Crystal record: HfTi2TaNb2N6 (Pmm2)

This crystal was built from HfTi2Nb3N6 (Pmm2; itself made from TiN by substitution) by replacing 33.3% of the Nb by Ta in an ordered pattern.

Method
We optimised the atoms and lattice with plane-wave PBE, keeping the symmetry. For comparison we relaxed it with the machine-learned potential PET-OMAD-S and r2SCAN.

Computing times, on virtual CPUs of a shared Intel Xeon (Granite Rapids) server
Method | k-points | One run
PBE | 10×7×3 | 2.4 min on 1 CPU
r2SCAN | 10×7×3 | 2 min on 1 CPU
PET-OMAD-S | n/a | under 1 s on 1 CPU
One run is the wall time to compute the 12-atom cell from scratch, at fixed geometry with those k-points, plus any analysis of its bands, orbitals and charges, which differs between methods.

The density of states is a broadened average over interpolated bands, and can be 20% or more from the value at the Fermi level itself. The k-mesh alone can make changes of about 3% in the density of states, so its trend here is hardly resolved.

Properties
Method | Formation energy (eV/atom) | Volume per atom (Å³) | Density of states within 0.4 eV of E_F (states/eV per atom)
PBE | −1.315 | 10.62 | 0.41
PET-OMAD-S | −1.563 | 10.31 | n/a
r2SCAN | −1.508 | 10.52 | 0.38

It has no band gap in PBE, and the states at the Fermi level are mainly Ti d and Nb d.

Stability
At 0 K, PET-OMAD-S finds it unstable, with imaginary vibration at the zone centre (down to 41i cm⁻¹). Its PBE energy of mixing from HfTi2Nb3N6 and HfTi2Ta3N6 in the Pmm2 structure is +4 meV/atom.

Structure
data_HfTi2TaNb2N6
_symmetry_space_group_name_H-M 'Pmm2'
_symmetry_Int_Tables_number 25
_cell_length_a 3.107
_cell_length_b 4.378
_cell_length_c 9.369
_cell_angle_alpha 90
_cell_angle_beta 90
_cell_angle_gamma 90
loop_
_atom_site_label
_atom_site_fract_x
_atom_site_fract_y
_atom_site_fract_z
N1 0 0.5 0.9956
N2 0.5 0 0.1809
N3 0 0.5 0.3318
N4 0.5 0 0.496
N5 0 0.5 0.6661
N6 0.5 0 0.833
Ti1 0 0 0.3388
Ti2 0 0 0.6514
Ta1 0 0 0.0136
Nb1 0.5 0.5 0.1645
Nb2 0.5 0.5 0.4995
Hf1 0.5 0.5 0.829